Computed properties of AsGa2BN4 (Pm)

AsGa2BN4 was derived from InGa2BN4 (Pm; itself made from GaN by substitution) by replacing In by As.

Structure relaxed by PBE in the program VASP. Also run on that structure: G0W0@PBE (VASP) and the hybrid HSE06@PBE (GPAW).

Computing times, on virtual CPUs of a shared server
Method | k-points | One run
PBE (VASP) | 5×8×5 | not given
HSE06@PBE (GPAW) | 3×4×3 | 83 s on 2 CPUs
G0W0@PBE (VASP) | 2×4×2 | not given
One run is the wall time to compute the 8-atom cell from scratch, at fixed geometry with those k-points, plus any analysis of its bands, orbitals and charges, which differs between methods.

A machine-learned potential finds that this structure, once disturbed, distorts and gains at least 78 meV per atom. The G0W0@PBE gap is rough, as its k-mesh is coarse. In PBE, the valence edge lies off the points of symmetry and was only roughly located, which at times puts the hole mass 10% or more off.

Property | Method and value
Band gap (eV) | PBE gives 0.45, G0W0@PBE gives 0.97, HSE06@PBE gives 1.25
Formation energy (eV/atom) | PBE gives −0.019
Volume per atom (Å³) | PBE gives 10.62
Harmonic-mean electron mass (m_e) | PBE gives 0.428
Harmonic-mean hole mass (m_e) | PBE gives 0.89
Highest TO phonon at Γ (cm⁻¹) | PBE gives 1139

In PBE the gap is indirect; the valence edge is mainly N p. LAK in the program VASP has no result, as its relaxation didn't settle in 14 steps. The machine-learned potential MACE-MPA-0 has no result, as it relaxes the crystal to another structure.

At 0 K, PBE finds it unstable against strain.

The crystal is monoclinic (Pm). Its primitive cell in extended XYZ format, in Å:
8
Lattice="5.2047 0 -0.2099 0 3.012 0 -0.2258 0 5.4308" pbc="T T T"
B 2.494 1.506 4.444
N 1.138 1.506 3.948
N 3.211 0 3.812
N 0.288 0 1.8
N 2.956 1.506 0.736
Ga 0.002 0 3.777
Ga 2.354 0 1.925
As 4.871 1.506 0.545

Ga has 4 N at 1.89 to 2.07 Å; B has 4 N at 1.44 to 1.78 Å; As has 3 N at 1.92 to 1.94 Å.